Relaxed structures: Ti6Ir7Al16

In Ti6Ir7Al16, one Ir atom in 7 (site 1 of 2) was replaced by Mn, Pd or Au. All runs used one cell of 29 atoms, in which the atoms and the lattice relaxed.

Mn substituting for Ir (site 1 of 2) in Ti6Ir7Al16 (Fm-3m), 1 in 7, spin-polarized, relaxed in r2SCAN:
{"group": "Fm-3m", "cell": {"a": 12.082}, "sites": [["Al", "32f", 0.12, 0.12, 0.12], ["Al", "32f", 0.1588, 0.1588, 0.3412], ["Ir", "24d", 0, 0.25, 0.25], ["Mn", "4a", 0, 0, 0], ["Ti", "24e", 0, 0, 0.323]]}

Mn substituting for Ir (site 1 of 2) in Ti6Ir7Al16 (Fm-3m), 1 in 7, spin-polarized, relaxed in PBEsol:
{"group": "Fm-3m", "cell": {"a": 12.031}, "sites": [["Al", "32f", 0.1184, 0.1184, 0.1184], ["Al", "32f", 0.1585, 0.1585, 0.3415], ["Ir", "24d", 0, 0.25, 0.25], ["Mn", "4a", 0, 0, 0], ["Ti", "24e", 0, 0, 0.3222]]}

Mn substituting for Ir (site 1 of 2) in Ti6Ir7Al16 (Fm-3m), 1 in 7, spin-polarized, relaxed in HISS:
{"group": "Fm-3m", "cell": {"a": 12.094}, "sites": [["Al", "32f", 0.1254, 0.1254, 0.1254], ["Al", "32f", 0.1569, 0.1569, 0.3431], ["Ir", "24d", 0, 0.25, 0.25], ["Mn", "4a", 0, 0, 0], ["Ti", "24e", 0, 0, 0.3285]]}

Mn substituting for Ir (site 1 of 2) in Ti6Ir7Al16 (Fm-3m), 1 in 7, spin-polarized, relaxed in HSE06:
{"group": "Fm-3m", "cell": {"a": 12.111}, "sites": [["Al", "32f", 0.1234, 0.1234, 0.1234], ["Al", "32f", 0.1574, 0.1574, 0.3426], ["Ir", "24d", 0, 0.25, 0.25], ["Mn", "4a", 0, 0, 0], ["Ti", "24e", 0, 0, 0.3279]]}

Pd substituting for Ir (site 1 of 2) in Ti6Ir7Al16 (Fm-3m), 1 in 7, relaxed in r2SCAN:
{"group": "Fm-3m", "cell": {"a": 12.091}, "sites": [["Al", "32f", 0.1216, 0.1216, 0.1216], ["Al", "32f", 0.158, 0.158, 0.342], ["Ir", "24d", 0, 0.25, 0.25], ["Pd", "4a", 0, 0, 0], ["Ti", "24e", 0, 0, 0.3242]]}

Pd substituting for Ir (site 1 of 2) in Ti6Ir7Al16 (Fm-3m), 1 in 7, relaxed in PBEsol:
{"group": "Fm-3m", "cell": {"a": 12.061}, "sites": [["Al", "32f", 0.1213, 0.1213, 0.1213], ["Al", "32f", 0.1577, 0.1577, 0.3423], ["Ir", "24d", 0, 0.25, 0.25], ["Pd", "4a", 0, 0, 0], ["Ti", "24e", 0, 0, 0.3238]]}

Pd substituting for Ir (site 1 of 2) in Ti6Ir7Al16 (Fm-3m), 1 in 7, relaxed in HISS:
{"group": "Fm-3m", "cell": {"a": 12.036}, "sites": [["Al", "32f", 0.1225, 0.1225, 0.1225], ["Al", "32f", 0.1576, 0.1576, 0.3424], ["Ir", "24d", 0, 0.25, 0.25], ["Pd", "4a", 0, 0, 0], ["Ti", "24e", 0, 0, 0.3277]]}

Pd substituting for Ir (site 1 of 2) in Ti6Ir7Al16 (Fm-3m), 1 in 7, relaxed in HSE06:
{"group": "Fm-3m", "cell": {"a": 12.074}, "sites": [["Al", "32f", 0.1221, 0.1221, 0.1221], ["Al", "32f", 0.1576, 0.1576, 0.3424], ["Ir", "24d", 0, 0.25, 0.25], ["Pd", "4a", 0, 0, 0], ["Ti", "24e", 0, 0, 0.3271]]}

Au substituting for Ir (site 1 of 2) in Ti6Ir7Al16 (Fm-3m), 1 in 7, relaxed in r2SCAN:
{"group": "Fm-3m", "cell": {"a": 12.127}, "sites": [["Al", "32f", 0.1236, 0.1236, 0.1236], ["Al", "32f", 0.1572, 0.1572, 0.3428], ["Au", "4a", 0, 0, 0], ["Ir", "24d", 0, 0.25, 0.25], ["Ti", "24e", 0, 0, 0.3257]]}

Au substituting for Ir (site 1 of 2) in Ti6Ir7Al16 (Fm-3m), 1 in 7, relaxed in PBEsol:
{"group": "Fm-3m", "cell": {"a": 12.095}, "sites": [["Al", "32f", 0.1234, 0.1234, 0.1234], ["Al", "32f", 0.1569, 0.1569, 0.3431], ["Au", "4a", 0, 0, 0], ["Ir", "24d", 0, 0.25, 0.25], ["Ti", "24e", 0, 0, 0.3251]]}

Au substituting for Ir (site 1 of 2) in Ti6Ir7Al16 (Fm-3m), 1 in 7, relaxed in HISS:
{"group": "Fm-3m", "cell": {"a": 12.068}, "sites": [["Al", "32f", 0.1242, 0.1242, 0.1242], ["Al", "32f", 0.1569, 0.1569, 0.3431], ["Au", "4a", 0, 0, 0], ["Ir", "24d", 0, 0.25, 0.25], ["Ti", "24e", 0, 0, 0.3284]]}

Au substituting for Ir (site 1 of 2) in Ti6Ir7Al16 (Fm-3m), 1 in 7, relaxed in HSE06:
{"group": "Fm-3m", "cell": {"a": 12.108}, "sites": [["Al", "32f", 0.124, 0.124, 0.124], ["Al", "32f", 0.1569, 0.1569, 0.3431], ["Au", "4a", 0, 0, 0], ["Ir", "24d", 0, 0.25, 0.25], ["Ti", "24e", 0, 0, 0.328]]}
